Relaxed structures: LiBeAs

In LiBeAs, every Be atom was replaced by Ca or Sr. Each began in the structure of LiBeAs, and the atoms and the lattice relaxed within its symmetry.

LiBeAs (P4/nmm), relaxed in r2SCAN (VASP):
{"group": "P4/nmm", "origin": 2, "cell": {"a": 3.74, "c": 6.182}, "sites": [["As", "2c", 0.25, 0.25, 0.2233], ["Be", "2a", 0.25, 0.75, 0], ["Li", "2c", 0.25, 0.25, 0.652]]}

LiBeAs (P4/nmm), relaxed in MS-B86bl (VASP):
{"group": "P4/nmm", "origin": 2, "cell": {"a": 3.763, "c": 6.221}, "sites": [["As", "2c", 0.25, 0.25, 0.2228], ["Be", "2a", 0.25, 0.75, 0], ["Li", "2c", 0.25, 0.25, 0.6529]]}

LiCaAs (P4/nmm), unstable to distortion according to a learned potential, relaxed in MS-B86bl (VASP):
{"group": "P4/nmm", "origin": 2, "cell": {"a": 5.149, "c": 6.609}, "sites": [["As", "2c", 0.25, 0.25, 0.2135], ["Ca", "2a", 0.25, 0.75, 0], ["Li", "2c", 0.25, 0.25, 0.5867]]}
